Relaxed structures: NiSb

In NiSb, one Sb atom in 16 was replaced by Ge or Sn. All runs used one cell of 32 atoms, in which the atoms and the lattice relaxed.

Ge substituting for Sb in NiSb (P63/mmc), 1 in 16, relaxed in r2SCAN:
{"group": "P-6m2", "cell": {"a": 7.822, "c": 10.205}, "sites": [["Ge", "1a", 0, 0, 0], ["Ni", "2h", "1/3", "2/3", 0.1252], ["Ni", "2h", "1/3", "2/3", 0.3744], ["Ni", "6n", 0.3252, 0.1626, 0.1222], ["Ni", "6n", 0.334, 0.167, 0.3741], ["Sb", "1b", 0, 0, 0.5], ["Sb", "2i", "2/3", "1/3", 0.2472], ["Sb", "3j", 0.0006, 0.5003, 0], ["Sb", "3k", 0.5001, 0.0003, 0.5], ["Sb", "6n", 0.1657, 0.3313, 0.2481]]}

Ge substituting for Sb in NiSb (P63/mmc), 1 in 16, relaxed in PBEsol:
{"group": "P-6m2", "cell": {"a": 7.797, "c": 10.106}, "sites": [["Ge", "1a", 0, 0, 0], ["Ni", "2h", "1/3", "2/3", 0.1252], ["Ni", "2h", "1/3", "2/3", 0.3744], ["Ni", "6n", 0.3248, 0.1624, 0.1223], ["Ni", "6n", 0.334, 0.167, 0.3741], ["Sb", "1b", 0, 0, 0.5], ["Sb", "2i", "2/3", "1/3", 0.2469], ["Sb", "3j", 0.0004, 0.5002, 0], ["Sb", "3k", 0.5001, 0.0003, 0.5], ["Sb", "6n", 0.1657, 0.3315, 0.2483]]}

Sn substituting for Sb in NiSb (P63/mmc), 1 in 16, relaxed in r2SCAN:
{"group": "P-6m2", "cell": {"a": 7.857, "c": 10.226}, "sites": [["Ni", "2h", "1/3", "2/3", 0.1245], ["Ni", "2h", "1/3", "2/3", 0.374], ["Ni", "6n", 0.3324, 0.1662, 0.3752], ["Ni", "6n", 0.3373, 0.1686, 0.1254], ["Sb", "1b", 0, 0, 0.5], ["Sb", "2i", "2/3", "1/3", 0.2526], ["Sb", "3j", 0.5002, 0.0004, 0], ["Sb", "3k", 0.001, 0.5005, 0.5], ["Sb", "6n", 0.1659, 0.3318, 0.2479], ["Sn", "1a", 0, 0, 0]]}

Sn substituting for Sb in NiSb (P63/mmc), 1 in 16, relaxed in PBEsol:
{"group": "P-6m2", "cell": {"a": 7.831, "c": 10.125}, "sites": [["Ni", "2h", "1/3", "2/3", 0.1246], ["Ni", "2h", "1/3", "2/3", 0.374], ["Ni", "6n", 0.3324, 0.1662, 0.3752], ["Ni", "6n", 0.3371, 0.1685, 0.1255], ["Sb", "1b", 0, 0, 0.5], ["Sb", "2i", "2/3", "1/3", 0.2523], ["Sb", "3j", 0.5001, 0.0002, 0], ["Sb", "3k", 0.001, 0.5005, 0.5], ["Sb", "6n", 0.166, 0.332, 0.2482], ["Sn", "1a", 0, 0, 0]]}
